Crystal record: TiIn3 (Imm2)

This crystal was modelled from Ti (P63/mmc) by replacing 75% of the Ti by In in an ordered pattern.

Structure relaxed by PBEsol in the program VASP. Relaxed separately: the machine-learned potential SevenNet-0.

Computing times, on virtual CPUs of a shared server
Method | k-points | One run
PBEsol (VASP) | 13×13×13 | 3.6 min on 1 CPU
SevenNet-0 | n/a | under 1 s on 1 CPU
One run is the wall time to compute the 4-atom cell from scratch, at fixed geometry with those k-points, plus any analysis of its bands, orbitals and charges, which differs between methods.

The plasma energy is the unscreened one, from the bands' slopes on the Fermi surface, which was sampled on a fine grid of its own, and not on the k-mesh. It is not the plasmon's energy, which is shifted by transitions between bands. Among metals that have been measured, Drude fits to optical data mostly come within 10% of such values for simple and noble metals. They are up to about 40% lower for transition metals and their compounds, and lower still for strongly correlated ones. The mean over directions is a root mean square. The product ρλ of resistivity and mean free path follows from the Fermi surface alone, which was sampled on a fine grid of its own, and not on the k-mesh. It assumes one mean free path λ for all electrons, and gives neither ρ nor λ by itself. The smaller it is, the less resistivity a thin film's or wire's surfaces add. As a guide to real films it is rough: among metals that have been measured, fits to resistivity against thickness match it for some, and are larger for most, at times tenfold. The mean over directions is a harmonic one.

{"space_group": "Imm2 (No. 44)", "abc_angstrom": [3.182, 10.019, 5.283], "angles": [90, 90, 90], "sites": [["In", "4d", 0, 0.2363, 0.6696], ["In", "2a", 0, 0, 0.3136], ["Ti", "2b", 0, 0.5, 0.3472]]}

At 0 K, SevenNet-0 finds almost no stiffness against one strain. Its PBEsol energy of mixing from Ti and In in the P63/mmc structure is −80 meV/atom.

Formation energy (eV/atom): PBEsol gives −0.072, SevenNet-0 gives −0.081
Volume per atom (Å³): PBEsol gives 21.05, SevenNet-0 gives 22.37
Drude plasma energy (mean over directions), in eV: PBEsol gives 4.16
Resistivity times mean free path, ρλ (mean over directions), in 10⁻¹⁶ Ω m²: PBEsol gives 18.9

It has no band gap in PBEsol, and the states at the Fermi level are mainly Ti d.